Relaxed structures: BaNi3Zn2

One point defect at a time was put into BaNi3Zn2: Ni-on-Zn antisite; Ba vacancy. The perfect cell has 36 atoms. Its lattice was held, and the atoms relaxed.

BaNi3Zn2 (P6/mmm), relaxed in PBEsol:
{"group": "P6/mmm", "cell": {"a": 5.34, "c": 3.824}, "sites": [["Ba", "1a", 0, 0, 0], ["Ni", "3g", 0, 0.5, 0.5], ["Zn", "2c", "1/3", "2/3", 0]]}

BaNi3Zn2 (P6/mmm), relaxed in r2SCAN+rVV10:
{"group": "P6/mmm", "cell": {"a": 5.378, "c": 3.815}, "sites": [["Ba", "1a", 0, 0, 0], ["Ni", "3g", 0, 0.5, 0.5], ["Zn", "2c", "1/3", "2/3", 0]]}

A neutral Ni-on-Zn antisite in BaNi3Zn2 (P6/mmm), 36-atom cell, relaxed in r2SCAN:
{"group": "R32", "cell": {"a": 9.376, "c": 22.955}, "sites": [["Ba", "9d", 0, 0.6672, 0], ["Ba", "9e", 0, 0.6735, 0.5], ["Ni", "3b", 0, 0, 0.5], ["Ni", "18f", 0.0002, 0.163, 0.4172], ["Ni", "18f", 0.0003, 0.1664, 0.7502], ["Ni", "18f", 0.0005, 0.1671, 0.9168], ["Zn", "3a", 0, 0, 0], ["Zn", "6c", 0, 0, 0.1664], ["Zn", "6c", 0, 0, 0.3331], ["Zn", "9d", 0, 0.3351, 0], ["Zn", "9e", 0, 0.3356, 0.5]]}

A neutral Ni-on-Zn antisite in BaNi3Zn2 (P6/mmm), 36-atom cell, relaxed in PBEsol:
{"group": "R32", "cell": {"a": 9.25, "c": 22.947}, "sites": [["Ba", "9d", 0, 0.6736, 0], ["Ba", "9e", 0, 0.6671, 0.5], ["Ni", "3a", 0, 0, 0], ["Ni", "18f", 0.0001, 0.1636, 0.9172], ["Ni", "18f", 0.0003, 0.1665, 0.2501], ["Ni", "18f", 0.0004, 0.167, 0.4168], ["Zn", "3b", 0, 0, 0.5], ["Zn", "6c", 0, 0, 0.1667], ["Zn", "6c", 0, 0, 0.3335], ["Zn", "9d", 0, 0.3356, 0], ["Zn", "9e", 0, 0.335, 0.5]]}

A neutral Ni-on-Zn antisite in BaNi3Zn2 (P6/mmm), 36-atom cell, relaxed in r2SCAN+rVV10:
{"group": "R32", "cell": {"a": 9.315, "c": 22.891}, "sites": [["Ba", "9d", 0, 0.6671, 0], ["Ba", "9e", 0, 0.6734, 0.5], ["Ni", "3b", 0, 0, 0.5], ["Ni", "18f", 0.0002, 0.1634, 0.4172], ["Ni", "18f", 0.0003, 0.1664, 0.7502], ["Ni", "18f", 0.0004, 0.1671, 0.9168], ["Zn", "3a", 0, 0, 0], ["Zn", "6c", 0, 0, 0.1664], ["Zn", "6c", 0, 0, 0.3332], ["Zn", "9d", 0, 0.335, 0], ["Zn", "9e", 0, 0.3356, 0.5]]}

A neutral Ba vacancy in BaNi3Zn2 (P6/mmm), 36-atom cell, relaxed in r2SCAN:
{"group": "R-3m", "cell": {"a": 9.376, "c": 22.955}, "sites": [["Ba", "3b", 0, 0, 0.5], ["Ba", "6c", 0, 0, 0.111], ["Ba", "6c", 0, 0, 0.3219], ["Ni", "18h", 0.005, 0.5025, 0.0831], ["Ni", "18h", 0.0248, 0.5124, 0.4174], ["Ni", "18h", 0.0301, 0.515, 0.2498], ["Zn", "18f", 0, 0.3058, 0], ["Zn", "18g", 0, 0.3406, 0.5]]}

A neutral Ba vacancy in BaNi3Zn2 (P6/mmm), 36-atom cell, relaxed in PBEsol:
{"group": "R-3m", "cell": {"a": 9.25, "c": 22.947}, "sites": [["Ba", "3b", 0, 0, 0.5], ["Ba", "6c", 0, 0, 0.111], ["Ba", "6c", 0, 0, 0.3238], ["Ni", "18h", 0.0035, 0.5017, 0.0828], ["Ni", "18h", 0.0264, 0.5132, 0.4172], ["Ni", "18h", 0.03, 0.515, 0.2495], ["Zn", "18f", 0, 0.306, 0], ["Zn", "18g", 0, 0.3408, 0.5]]}

A neutral Ba vacancy in BaNi3Zn2 (P6/mmm), 36-atom cell, relaxed in r2SCAN+rVV10:
{"group": "R-3m", "cell": {"a": 9.315, "c": 22.891}, "sites": [["Ba", "3b", 0, 0, 0.5], ["Ba", "6c", 0, 0, 0.1114], ["Ba", "6c", 0, 0, 0.3227], ["Ni", "18h", 0.004, 0.502, 0.083], ["Ni", "18h", 0.0258, 0.5129, 0.4174], ["Ni", "18h", 0.03, 0.515, 0.2497], ["Zn", "18f", 0, 0.3049, 0], ["Zn", "18g", 0, 0.3407, 0.5]]}
